Relaxed structures: Cu2C3S3

In Cu2C3S3, one Cu atom in 8 (site 1 of 3) was replaced by V, Ru or Ir. All runs used one cell of 32 atoms, in which the atoms and the lattice relaxed.

V substituting for Cu (site 1 of 3) in Cu2C3S3 (P-1), 1 in 8, spin-polarized, relaxed in r2SCAN:
32
Lattice="7.6011 -0.3554 -0.1384 -0.377 -8.093 0.1065 3.1816 -3.6217 -7.3692" pbc="T T T"
C 5.062 -9.054 -6.765
C 8.937 -9.108 -6.744
C 8.106 -6.822 -6.682
C 4.291 -6.74 -6.68
S 5.055 -10.685 -6.084
C 8.35 -8.044 -6.051
S 9.088 -10.667 -5.974
C 4.539 -7.969 -6.045
S 7.183 -5.555 -5.869
S 3.54 -5.415 -5.831
S 7.997 -8.213 -4.337
S 4.389 -8.057 -4.289
Cu 8.01 -4.68 -4.005
Cu 6.317 -6.725 -3.81
Cu 5.391 -1.989 -3.754
Cu 1.591 -1.811 -3.685
Cu 4.089 -5.345 -3.591
Cu 2.396 -7.39 -3.397
S 6.017 -4.013 -3.113
S 2.408 -3.857 -3.064
S 6.865 -6.655 -1.57
S 3.223 -6.515 -1.532
C 5.867 -4.101 -1.356
C 2.055 -4.027 -1.35
S 1.317 -1.403 -1.427
S 5.351 -1.385 -1.317
C 6.115 -5.33 -0.721
C 2.299 -5.248 -0.719
C 1.469 -2.962 -0.657
C 5.344 -3.016 -0.636
Cu 3.801 -0.178 -0.069
V 0 0 0

V substituting for Cu (site 1 of 3) in Cu2C3S3 (P-1), 1 in 8, spin-polarized, relaxed in PBEsol:
32
Lattice="7.4538 -0.3964 -0.1522 -0.3224 -8.0141 0.115 3.1548 -3.5983 -7.3239" pbc="T T T"
C 8.831 -9.08 -6.709
C 5.003 -9.004 -6.723
C 8.003 -6.792 -6.643
C 4.245 -6.687 -6.633
S 4.97 -10.641 -6.064
S 8.987 -10.644 -5.957
C 8.237 -8.02 -6.014
C 4.483 -7.918 -5.998
S 7.067 -5.535 -5.84
S 3.499 -5.35 -5.801
S 7.849 -8.208 -4.315
S 4.346 -8.003 -4.244
Cu 7.909 -4.641 -4.014
Cu 6.251 -6.666 -3.784
Cu 5.304 -1.997 -3.738
Cu 1.577 -1.799 -3.662
Cu 4.035 -5.343 -3.577
Cu 2.377 -7.368 -3.348
S 5.94 -4.006 -3.117
S 2.437 -3.801 -3.046
S 6.787 -6.659 -1.56
S 3.219 -6.474 -1.521
C 5.803 -4.091 -1.363
S 1.3 -1.365 -1.404
C 2.05 -3.989 -1.347
S 5.316 -1.368 -1.298
C 6.041 -5.322 -0.728
C 2.283 -5.216 -0.718
C 1.455 -2.929 -0.652
C 5.283 -3.005 -0.638
Cu 3.727 -0.198 -0.076
V 0 0 0

Ru substituting for Cu (site 1 of 3) in Cu2C3S3 (P-1), 1 in 8, spin-polarized, relaxed in r2SCAN:
32
Lattice="7.8265 -0.0476 0.1867 -0.7219 -8.1672 -0.1035 2.8123 -3.6709 -7.4489" pbc="T T T"
C 4.84 -8.926 -6.752
C 3.895 -6.685 -6.76
C 8.787 -8.892 -6.656
C 7.798 -6.673 -6.658
C 4.323 -7.824 -6.064
C 8.262 -7.796 -5.963
S 5.409 -10.327 -5.873
S 3.345 -5.253 -5.941
S 9.372 -10.302 -5.806
S 6.957 -5.369 -5.841
S 4.272 -7.859 -4.303
S 8.113 -7.866 -4.206
Cu 7.718 -4.703 -3.855
Cu 3.769 -5.143 -3.734
Cu 1.406 -1.835 -3.724
Cu 6.148 -6.743 -3.631
Cu 5.319 -1.859 -3.631
Cu 2.199 -7.183 -3.511
S 1.804 -4.019 -3.159
S 5.645 -4.027 -3.063
S 0.545 -1.583 -1.56
S 2.96 -6.517 -1.525
S 4.508 -1.559 -1.492
S 6.572 -6.633 -1.425
C 1.655 -4.09 -1.403
C 5.594 -4.062 -1.301
C 2.119 -5.212 -0.707
C 1.13 -2.993 -0.71
C 6.022 -5.2 -0.606
C 5.077 -2.96 -0.614
Ru 0 0 0
Cu 3.913 -0.024 0.093

Ru substituting for Cu (site 1 of 3) in Cu2C3S3 (P-1), 1 in 8, spin-polarized, relaxed in PBEsol:
32
Lattice="7.576 0.0891 0.1634 -0.8413 -8.268 -0.1189 2.6795 -3.6779 -7.4133" pbc="T T T"
C 4.567 -8.957 -6.723
C 8.359 -8.872 -6.651
C 3.676 -6.692 -6.73
C 7.428 -6.624 -6.655
C 4.065 -7.844 -6.034
C 7.861 -7.761 -5.959
S 5.11 -10.365 -5.852
S 3.154 -5.251 -5.921
S 8.898 -10.301 -5.819
S 6.643 -5.303 -5.83
S 3.971 -7.888 -4.282
S 7.711 -7.833 -4.209
Cu 7.488 -4.869 -3.825
Cu 3.637 -5.139 -3.742
Cu 1.34 -1.839 -3.707
Cu 5.777 -6.718 -3.627
Cu 5.128 -1.794 -3.625
Cu 1.926 -6.988 -3.543
S 1.703 -4.024 -3.16
S 5.443 -3.969 -3.087
S 2.771 -6.554 -1.539
S 0.516 -1.556 -1.55
S 4.304 -1.492 -1.517
S 6.26 -6.606 -1.448
C 1.553 -4.096 -1.41
C 5.349 -4.012 -1.335
C 1.986 -5.233 -0.714
C 1.056 -2.985 -0.718
C 5.738 -5.165 -0.639
C 4.847 -2.9 -0.646
Ru 0 0 0
Cu 3.788 0.045 0.082

Ir substituting for Cu (site 1 of 3) in Cu2C3S3 (P-1), 1 in 8, relaxed in r2SCAN:
32
Lattice="7.821 0.0104 0.1882 -0.7854 -8.1731 -0.1151 2.7817 -3.6551 -7.4574" pbc="T T T"
C 4.773 -8.883 -6.761
C 3.833 -6.641 -6.769
C 8.744 -8.846 -6.669
C 7.751 -6.628 -6.671
C 4.268 -7.781 -6.073
S 1.545 -10.237 -6.012
C 8.221 -7.744 -5.977
S 3.306 -5.215 -5.952
S 5.352 -10.281 -5.884
S 6.913 -5.323 -5.853
S 4.228 -7.812 -4.312
S 8.073 -7.819 -4.221
Cu 7.671 -4.655 -3.87
Cu 3.714 -5.117 -3.742
Cu 1.391 -1.828 -3.729
Cu 6.104 -6.7 -3.643
Cu 5.301 -1.822 -3.635
Cu 2.146 -7.163 -3.514
S 1.744 -3.999 -3.164
S 5.589 -4.006 -3.072
S 2.904 -6.495 -1.532
S 4.465 -1.536 -1.5
S 6.511 -6.603 -1.432
C 1.596 -4.073 -1.407
S 8.272 -1.58 -1.373
C 5.549 -4.037 -1.311
C 2.067 -5.19 -0.713
C 1.073 -2.972 -0.715
C 5.985 -5.177 -0.615
C 5.044 -2.935 -0.624
Ir 0 0 0
Cu 3.911 0.005 0.094

Ir substituting for Cu (site 1 of 3) in Cu2C3S3 (P-1), 1 in 8, relaxed in PBEsol:
32
Lattice="7.5989 0.1144 0.1804 -0.8711 -8.2589 -0.134 2.6607 -3.6704 -7.4179" pbc="T T T"
C 4.538 -8.928 -6.73
C 8.373 -8.843 -6.65
C 3.642 -6.664 -6.736
C 7.428 -6.6 -6.651
S 1.364 -10.351 -5.987
C 4.045 -7.816 -6.042
C 7.871 -7.732 -5.958
S 5.092 -10.333 -5.86
S 3.133 -5.238 -5.914
S 6.638 -5.282 -5.824
S 3.969 -7.854 -4.289
S 7.719 -7.809 -4.209
Cu 7.477 -4.811 -3.825
Cu 3.609 -5.133 -3.727
Cu 1.33 -1.835 -3.709
Cu 5.779 -6.682 -3.645
Cu 5.13 -1.778 -3.619
Cu 1.912 -7.004 -3.546
S 1.669 -4.006 -3.162
S 5.42 -3.961 -3.082
S 6.255 -6.577 -1.458
S 2.75 -6.533 -1.548
S 4.297 -1.482 -1.512
C 1.518 -4.083 -1.413
S 8.024 -1.464 -1.384
C 5.343 -3.998 -1.33
C 1.961 -5.215 -0.72
C 1.015 -2.972 -0.721
C 5.747 -5.151 -0.636
C 4.851 -2.887 -0.641
Ir 0 0 0
Cu 3.799 0.057 0.09
